Mg2InN (P63/mmc)

The starting structure is a calculated one, made by putting other elements into a structure from the Materials Project or the Crystallography Open Database and relaxing it with the learned potential PET-OMat.

Structure relaxed by r2SCAN in our DFT code. Relaxed separately: PBEsol (our DFT code) and the machine-learned potential PET-MAD-S 1.6.

Computing times, on virtual CPUs of a shared AMD EPYC server
Method | k-points | One run
r2SCAN (our DFT code) | 14×14×3 | 35 s on 1 CPU
r2SCAN (VASP) | 14×14×3 | not given
PBEsol (our DFT code) | 14×14×3 | 24 s on 1 CPU
rMS-RPBEl (VASP) | 14×14×3 | not given
r2SCAN+D3(BJ) (our DFT code) | 14×14×3 | 17 s on 1 CPU
HSE06 (our DFT code) | 11×11×3 | 34 s on 6 CPUs
HSE12s (our DFT code) | 11×11×3 | 43 s on 6 CPUs
PET-MAD-S 1.6 | n/a | under 1 s on 1 CPU
One run is the wall time to compute the 8-atom cell from scratch, at fixed geometry with those k-points, plus any analysis of its bands, orbitals and charges, which differs between methods.

The resistivity is only the part that phonons cause in a perfect, ordered crystal, by the Boltzmann equation with harmonic phonons and no thermal expansion. In tests, half of 74 compounds measured 1.1 to 2 times r2SCAN's value, or 1.2 to 2.1 times PBEsol's, in part from their defects. A quarter measured more, carbides often several times as much, and a few about a third less than was computed. The mean over directions is the inverse of the mean conductivity, and is near a polycrystal's value. The density of states is a broadened average over interpolated bands, and can be 20% or more from the value at the Fermi level itself.

The crystal is hexagonal (P63/mmc). Its primitive cell in POSCAR format:
Mg2InN
1.0
3.2116 0 0
-1.6058 2.7813 0
0 0 15.222
N Mg In
2 4 2
Direct
0 0 0
0 0 0.5
0.3333 0.6667 0.5673
0.6667 0.3333 0.4327
0.6667 0.3333 0.0673
0.3333 0.6667 0.9327
0.3333 0.6667 0.25
0.6667 0.3333 0.75

At 0 K, PBEsol finds no imaginary vibration in a supercell of 400 atoms.

Property | r2SCAN | PBEsol | PET-MAD-S 1.6
Formation energy (eV/atom) | −0.559 | −0.495 | −0.617
Volume per atom (Å³) | 17.00 | 16.86 | 16.65
Resistivity from phonons at 300 K (mean over directions), in μΩ cm | n/a | 37.5 | n/a
Bulk modulus (GPa) | n/a | 64 | 67
Density of states at E_F (states/eV per atom) | 0.25 | 0.28 | n/a

It has no band gap in r2SCAN. It has none in HSE06 or HSE12s either.